Relaxed structures: WCo3

In WCo3, one W atom in 6 was replaced by Mn, Hf or Re. All runs used one cell of 24 atoms, in which the atoms and the lattice relaxed.

Mn substituting for W in WCo3 (P63/mmc), 1 in 6, spin-polarized, relaxed in PBEsol:
{"group": "R32", "cell": {"a": 8.701, "c": 12.079}, "sites": [["Co", "9d", 0, 0.8272, 0], ["Co", "9e", 0, 0.506, 0.5], ["Co", "18f", 0.0002, 0.8319, 0.3354], ["Co", "18f", 0.0021, 0.5062, 0.1661], ["Mn", "3b", 0, 0, 0.5], ["W", "6c", 0, 0, 0.1667], ["W", "9d", 0, 0.3328, 0]]}

Mn substituting for W in WCo3 (P63/mmc), 1 in 6, spin-polarized, relaxed in r2SCAN (doubtful):
{"group": "R32", "cell": {"a": 8.755, "c": 12.252}, "sites": [["Co", "9d", 0, 0.5053, 0], ["Co", "9e", 0, 0.8296, 0.5], ["Co", "18f", 0.0005, 0.5047, 0.3334], ["Co", "18f", 0.0006, 0.8291, 0.167], ["Mn", "3a", 0, 0, 0], ["W", "6c", 0, 0, 0.3317], ["W", "9e", 0, 0.3339, 0.5]]}

Hf substituting for W in WCo3 (P63/mmc), 1 in 6, spin-polarized, relaxed in PBEsol:
{"group": "R32", "cell": {"a": 8.773, "c": 12.193}, "sites": [["Co", "9d", 0, 0.5044, 0], ["Co", "9e", 0, 0.8298, 0.5], ["Co", "18f", 0.0013, 0.8245, 0.1692], ["Co", "18f", 0.0053, 0.5082, 0.3328], ["Hf", "3a", 0, 0, 0], ["W", "6c", 0, 0, 0.3317], ["W", "9e", 0, 0.3351, 0.5]]}

Hf substituting for W in WCo3 (P63/mmc), 1 in 6, spin-polarized, relaxed in r2SCAN (doubtful):
{"group": "R32", "cell": {"a": 8.808, "c": 12.283}, "sites": [["Co", "9d", 0, 0.5035, 0], ["Co", "9e", 0, 0.8302, 0.5], ["Co", "18f", 0.0012, 0.8253, 0.1696], ["Co", "18f", 0.0055, 0.5076, 0.3328], ["Hf", "3a", 0, 0, 0], ["W", "6c", 0, 0, 0.3321], ["W", "9e", 0, 0.3349, 0.5]]}

Re substituting for W in WCo3 (P63/mmc), 1 in 6, spin-polarized, relaxed in PBEsol:
{"group": "R32", "cell": {"a": 8.733, "c": 12.112}, "sites": [["Co", "9d", 0, 0.8279, 0], ["Co", "9e", 0, 0.5053, 0.5], ["Co", "18f", 0.0004, 0.8303, 0.3341], ["Co", "18f", 0.0016, 0.5057, 0.1665], ["Re", "3b", 0, 0, 0.5], ["W", "6c", 0, 0, 0.1659], ["W", "9d", 0, 0.3325, 0]]}

Re substituting for W in WCo3 (P63/mmc), 1 in 6, spin-polarized, relaxed in r2SCAN (doubtful):
{"group": "R32", "cell": {"a": 8.738, "c": 12.345}, "sites": [["Co", "9d", 0, 0.5039, 0], ["Co", "9e", 0, 0.8292, 0.5], ["Co", "18f", 0.0004, 0.8315, 0.8341], ["Co", "18f", 0.0013, 0.5041, 0.6665], ["Re", "3a", 0, 0, 0], ["W", "6c", 0, 0, 0.3338], ["W", "9e", 0, 0.3328, 0.5]]}
